Relaxed structures: CoSe2

Hydrostatic pressure was applied to CoSe2. The atoms and the lattice relaxed at each pressure.

CoSe2 (C2/m), relaxed in r2SCAN (our DFT code):
{"group": "C2/m", "cell": {"a": 17.837, "b": 3.542, "c": 4.883, "beta": 90.37}, "sites": [["Co", "2a", 0, 0, 0], ["Co", "4i", 0.1587, 0.5, 0.5162], ["Se", "4i", 0.0432, 0.5, 0.2894], ["Se", "4i", 0.1206, 0, 0.7976], ["Se", "4i", 0.2158, 0, 0.2699]]}

CoSe2 (C2/m), relaxed in PBEsol (our DFT code):
{"group": "C2/m", "cell": {"a": 17.653, "b": 3.524, "c": 4.779, "beta": 90.25}, "sites": [["Co", "2a", 0, 0, 0], ["Co", "4i", 0.1584, 0.5, 0.5121], ["Se", "4i", 0.0438, 0.5, 0.2847], ["Se", "4i", 0.1207, 0, 0.7936], ["Se", "4i", 0.2164, 0, 0.2644]]}

CoSe2 (C2/m), relaxed in r2SCAN+rVV10 (our DFT code):
{"group": "C2/m", "cell": {"a": 17.784, "b": 3.528, "c": 4.848, "beta": 90.2}, "sites": [["Co", "2a", 0, 0, 0], ["Co", "4i", 0.1588, 0.5, 0.5146], ["Se", "4i", 0.0434, 0.5, 0.289], ["Se", "4i", 0.1206, 0, 0.7971], ["Se", "4i", 0.2163, 0, 0.2666]]}

CoSe2 (C2/m), relaxed in HSE06 (our DFT code):
{"group": "C2/m", "cell": {"a": 17.846, "b": 3.531, "c": 4.829, "beta": 90.59}, "sites": [["Co", "2a", 0, 0, 0], ["Co", "4i", 0.1598, 0.5, 0.4855], ["Se", "4i", 0.0423, 0.5, 0.7056], ["Se", "4i", 0.121, 0, 0.1994], ["Se", "4i", 0.2185, 0, 0.7324]]}

CoSe2 (C2/m), relaxed in HISS (our DFT code):
{"group": "C2/m", "cell": {"a": 17.839, "b": 3.523, "c": 4.831, "beta": 91.09}, "sites": [["Co", "2a", 0, 0, 0], ["Co", "4i", 0.1604, 0.5, 0.4844], ["Se", "4i", 0.0416, 0.5, 0.7028], ["Se", "4i", 0.121, 0, 0.1978], ["Se", "4i", 0.2194, 0, 0.7301]]}

CoSe2 (C2/m), relaxed in rev-vdW-DF2 (CP2K):
{"group": "C2/m", "cell": {"a": 17.967, "b": 3.57, "c": 4.908, "beta": 90.39}, "sites": [["Co", "2a", 0, 0, 0], ["Co", "4i", 0.1588, 0.5, 0.5143], ["Se", "4i", 0.0439, 0.5, 0.2855], ["Se", "4i", 0.1207, 0, 0.7952], ["Se", "4i", 0.2162, 0, 0.2658]]}

CoSe2 (C2/m), at 3 GPa, relaxed in r2SCAN (our DFT code):
{"group": "C2/m", "cell": {"a": 17.719, "b": 3.514, "c": 4.816, "beta": 90.15}, "sites": [["Co", "2a", 0, 0, 0], ["Co", "4i", 0.1589, 0.5, 0.5141], ["Se", "4i", 0.0434, 0.5, 0.2892], ["Se", "4i", 0.1207, 0, 0.7975], ["Se", "4i", 0.2165, 0, 0.2647]]}

CoSe2 (C2/m), at 3 GPa, relaxed in PBEsol (our DFT code):
{"group": "C2/m", "cell": {"a": 17.547, "b": 3.499, "c": 4.716, "beta": 90.04}, "sites": [["Co", "2a", 0, 0, 0], ["Co", "4i", 0.1587, 0.5, 0.4903], ["Se", "4i", 0.044, 0.5, 0.7154], ["Se", "4i", 0.1207, 0, 0.2067], ["Se", "4i", 0.2173, 0, 0.7412]]}

CoSe2 (C2/m), at 3 GPa, relaxed in r2SCAN+rVV10 (our DFT code):
{"group": "C2/m", "cell": {"a": 17.67, "b": 3.502, "c": 4.786, "beta": 90.02}, "sites": [["Co", "2a", 0, 0, 0], ["Co", "4i", 0.159, 0.5, 0.5127], ["Se", "4i", 0.0436, 0.5, 0.2889], ["Se", "4i", 0.1206, 0, 0.7971], ["Se", "4i", 0.2169, 0, 0.2619]]}

CoSe2 (C2/m), at 3 GPa, relaxed in HSE06 (our DFT code):
{"group": "C2/m", "cell": {"a": 17.722, "b": 3.503, "c": 4.764, "beta": 90.62}, "sites": [["Co", "2a", 0, 0, 0], ["Co", "4i", 0.1599, 0.5, 0.4875], ["Se", "4i", 0.0425, 0.5, 0.7062], ["Se", "4i", 0.121, 0, 0.1996], ["Se", "4i", 0.2188, 0, 0.7372]]}

CoSe2 (C2/m), at 3 GPa, relaxed in HISS (our DFT code):
{"group": "C2/m", "cell": {"a": 17.71, "b": 3.495, "c": 4.77, "beta": 91.02}, "sites": [["Co", "2a", 0, 0, 0], ["Co", "4i", 0.1603, 0.5, 0.4864], ["Se", "4i", 0.0419, 0.5, 0.7035], ["Se", "4i", 0.121, 0, 0.198], ["Se", "4i", 0.2196, 0, 0.7347]]}

CoSe2 (C2/m), at 6 GPa, relaxed in r2SCAN (our DFT code):
{"group": "C2/m", "cell": {"a": 17.613, "b": 3.49, "c": 4.758, "beta": 90.02}, "sites": [["Co", "2a", 0, 0, 0], ["Co", "4i", 0.1591, 0.5, 0.4877], ["Se", "4i", 0.0436, 0.5, 0.7109], ["Se", "4i", 0.1207, 0, 0.2027], ["Se", "4i", 0.2171, 0, 0.7398]]}

CoSe2 (C2/m), at 6 GPa, relaxed in PBEsol (our DFT code):
{"group": "C2/m", "cell": {"a": 17.45, "b": 3.478, "c": 4.66, "beta": 90.25}, "sites": [["Co", "2a", 0, 0, 0], ["Co", "4i", 0.159, 0.5, 0.4922], ["Se", "4i", 0.0442, 0.5, 0.7155], ["Se", "4i", 0.1207, 0, 0.207], ["Se", "4i", 0.2179, 0, 0.7457]]}

CoSe2 (C2/m), at 6 GPa, relaxed in r2SCAN+rVV10 (our DFT code):
{"group": "C2/m", "cell": {"a": 17.567, "b": 3.479, "c": 4.73, "beta": 90.13}, "sites": [["Co", "2a", 0, 0, 0], ["Co", "4i", 0.1591, 0.5, 0.489], ["Se", "4i", 0.0438, 0.5, 0.7112], ["Se", "4i", 0.1207, 0, 0.2031], ["Se", "4i", 0.2175, 0, 0.7422]]}

CoSe2 (C2/m), at 6 GPa, relaxed in HSE06 (our DFT code):
{"group": "C2/m", "cell": {"a": 17.611, "b": 3.478, "c": 4.709, "beta": 90.65}, "sites": [["Co", "2a", 0, 0, 0], ["Co", "4i", 0.16, 0.5, 0.4893], ["Se", "4i", 0.0428, 0.5, 0.7068], ["Se", "4i", 0.121, 0, 0.1999], ["Se", "4i", 0.2191, 0, 0.7413]]}

CoSe2 (C2/m), at 6 GPa, relaxed in HISS (our DFT code):
{"group": "C2/m", "cell": {"a": 17.6, "b": 3.47, "c": 4.717, "beta": 90.96}, "sites": [["Co", "2a", 0, 0, 0], ["Co", "4i", 0.1603, 0.5, 0.4881], ["Se", "4i", 0.0421, 0.5, 0.7041], ["Se", "4i", 0.121, 0, 0.1981], ["Se", "4i", 0.2198, 0, 0.7385]]}

CoSe2 (C2/m), at 9 GPa, relaxed in r2SCAN (our DFT code):
{"group": "C2/m", "cell": {"a": 17.516, "b": 3.469, "c": 4.707, "beta": 90.17}, "sites": [["Co", "2a", 0, 0, 0], ["Co", "4i", 0.1592, 0.5, 0.4892], ["Se", "4i", 0.0438, 0.5, 0.711], ["Se", "4i", 0.1207, 0, 0.2028], ["Se", "4i", 0.2176, 0, 0.7435]]}

CoSe2 (C2/m), at 9 GPa, relaxed in PBEsol (our DFT code):
{"group": "C2/m", "cell": {"a": 17.362, "b": 3.458, "c": 4.612, "beta": 90.42}, "sites": [["Co", "2a", 0, 0, 0], ["Co", "4i", 0.1592, 0.5, 0.4938], ["Se", "4i", 0.0444, 0.5, 0.7155], ["Se", "4i", 0.1208, 0, 0.2071], ["Se", "4i", 0.2185, 0, 0.7494]]}

CoSe2 (C2/m), at 9 GPa, relaxed in r2SCAN+rVV10 (our DFT code):
{"group": "C2/m", "cell": {"a": 17.472, "b": 3.458, "c": 4.682, "beta": 90.27}, "sites": [["Co", "2a", 0, 0, 0], ["Co", "4i", 0.1593, 0.5, 0.4905], ["Se", "4i", 0.0439, 0.5, 0.7114], ["Se", "4i", 0.1207, 0, 0.2032], ["Se", "4i", 0.2179, 0, 0.7457]]}

CoSe2 (C2/m), at 9 GPa, relaxed in HSE06 (our DFT code):
{"group": "C2/m", "cell": {"a": 17.51, "b": 3.456, "c": 4.661, "beta": 90.69}, "sites": [["Co", "2a", 0, 0, 0], ["Co", "4i", 0.16, 0.5, 0.4907], ["Se", "4i", 0.043, 0.5, 0.7072], ["Se", "4i", 0.1211, 0, 0.2001], ["Se", "4i", 0.2194, 0, 0.7447]]}

CoSe2 (C2/m), at 9 GPa, relaxed in HISS (our DFT code):
{"group": "C2/m", "cell": {"a": 17.501, "b": 3.448, "c": 4.669, "beta": 90.93}, "sites": [["Co", "2a", 0, 0, 0], ["Co", "4i", 0.1604, 0.5, 0.4895], ["Se", "4i", 0.0423, 0.5, 0.7045], ["Se", "4i", 0.121, 0, 0.1982], ["Se", "4i", 0.22, 0, 0.7418]]}

CoSe2 (C2/m), at 9 GPa, relaxed in rev-vdW-DF2 (CP2K):
{"group": "C2/m", "cell": {"a": 17.624, "b": 3.496, "c": 4.723, "beta": 90.33}, "sites": [["Co", "2a", 0, 0, 0], ["Co", "4i", 0.1596, 0.5, 0.4938], ["Se", "4i", 0.0445, 0.5, 0.715], ["Se", "4i", 0.1207, 0, 0.2068], ["Se", "4i", 0.2185, 0, 0.7487]]}
